Relaxed structures: PbSe

In PbSe, every Pb atom was replaced by Ge or Cd. Each began in the structure of PbSe, and the atoms and the lattice relaxed within its symmetry.

CdSe (Fm-3m), relaxed in r2SCAN+rVV10 (VASP):
{"group": "Fm-3m", "cell": {"a": 5.666}, "sites": [["Cd", "4a", 0, 0, 0], ["Se", "4b", 0, 0, 0.5]]}
